Relaxed structures: MgCd4S2Se3

In MgCd4S2Se3, every Cd atom was replaced by Zn, Hg or Pb. Each began in the structure of MgCd4S2Se3, and the atoms and the lattice relaxed within its symmetry.

MgCd4S2Se3 (R3m), relaxed in PBEsol (VASP):
{"group": "R3m", "cell": {"a": 4.209, "c": 51.578}, "sites": [["Cd", "3a", 0, 0, 0.4026], ["Cd", "3a", 0, 0, 0.5964], ["Cd", "3a", 0, 0, 0.7998], ["Cd", "3a", 0, 0, 0.9995], ["Mg", "3a", 0, 0, 0.2016], ["S", "3a", 0, 0, 0.5474], ["S", "3a", 0, 0, 0.7509], ["Se", "3a", 0, 0, 0.1518], ["Se", "3a", 0, 0, 0.3514], ["Se", "3a", 0, 0, 0.9485]]}

MgZn4S2Se3 (R3m), relaxed in PBEsol (VASP):
{"group": "R3m", "cell": {"a": 3.949, "c": 48.421}, "sites": [["Mg", "3a", 0, 0, 0.7988], ["S", "3a", 0, 0, 0.2509], ["S", "3a", 0, 0, 0.4485], ["Se", "3a", 0, 0, 0.0498], ["Se", "3a", 0, 0, 0.6488], ["Se", "3a", 0, 0, 0.8519], ["Zn", "3a", 0, 0, 0.203], ["Zn", "3a", 0, 0, 0.4006], ["Zn", "3a", 0, 0, 0.5983], ["Zn", "3a", 0, 0, 0.9994]]}

MgHg4S2Se3 (R3m), relaxed in PBEsol (VASP):
{"group": "R3m", "cell": {"a": 4.245, "c": 51.843}, "sites": [["Hg", "3a", 0, 0, 0.0006], ["Hg", "3a", 0, 0, 0.1997], ["Hg", "3a", 0, 0, 0.4042], ["Hg", "3a", 0, 0, 0.597], ["Mg", "3a", 0, 0, 0.7981], ["S", "3a", 0, 0, 0.2488], ["S", "3a", 0, 0, 0.4535], ["Se", "3a", 0, 0, 0.0517], ["Se", "3a", 0, 0, 0.6486], ["Se", "3a", 0, 0, 0.8479]]}

MgPb4S2Se3 (R3m), unstable to distortion according to a learned potential, relaxed in r2SCAN (VASP):
{"group": "R3m", "cell": {"a": 4.125, "c": 68.901}, "sites": [["Mg", "3a", 0, 0, 0.7998], ["Pb", "3a", 0, 0, 0.0034], ["Pb", "3a", 0, 0, 0.1954], ["Pb", "3a", 0, 0, 0.4091], ["Pb", "3a", 0, 0, 0.5977], ["S", "3a", 0, 0, 0.2445], ["S", "3a", 0, 0, 0.4592], ["Se", "3a", 0, 0, 0.0533], ["Se", "3a", 0, 0, 0.6476], ["Se", "3a", 0, 0, 0.8399]]}

MgPb4S2Se3 (R3m), unstable to distortion according to a learned potential, relaxed in PBEsol (VASP):
{"group": "R3m", "cell": {"a": 4.125, "c": 66.542}, "sites": [["Mg", "3a", 0, 0, 0.7996], ["Pb", "3a", 0, 0, 0.0037], ["Pb", "3a", 0, 0, 0.1965], ["Pb", "3a", 0, 0, 0.4091], ["Pb", "3a", 0, 0, 0.5984], ["S", "3a", 0, 0, 0.2446], ["S", "3a", 0, 0, 0.4581], ["Se", "3a", 0, 0, 0.0525], ["Se", "3a", 0, 0, 0.6472], ["Se", "3a", 0, 0, 0.8403]]}

MgHg4S2Se3 (R3m), held on the lattice of MgCd4S2Se3, relaxed in r2SCAN (VASP):
{"group": "R3m", "cell": {"a": 4.233, "c": 52.031}, "sites": [["Hg", "3a", 0, 0, 0.0008], ["Hg", "3a", 0, 0, 0.1997], ["Hg", "3a", 0, 0, 0.4045], ["Hg", "3a", 0, 0, 0.5972], ["Mg", "3a", 0, 0, 0.7982], ["S", "3a", 0, 0, 0.2486], ["S", "3a", 0, 0, 0.4537], ["Se", "3a", 0, 0, 0.0517], ["Se", "3a", 0, 0, 0.6484], ["Se", "3a", 0, 0, 0.8473]]}

MgHg4S2Se3 (R3m), held on the lattice of MgCd4S2Se3, relaxed in PBEsol (VASP):
{"group": "R3m", "cell": {"a": 4.209, "c": 51.578}, "sites": [["Hg", "3a", 0, 0, 0.0007], ["Hg", "3a", 0, 0, 0.1998], ["Hg", "3a", 0, 0, 0.4044], ["Hg", "3a", 0, 0, 0.597], ["Mg", "3a", 0, 0, 0.798], ["S", "3a", 0, 0, 0.2487], ["S", "3a", 0, 0, 0.4536], ["Se", "3a", 0, 0, 0.0517], ["Se", "3a", 0, 0, 0.6484], ["Se", "3a", 0, 0, 0.8476]]}
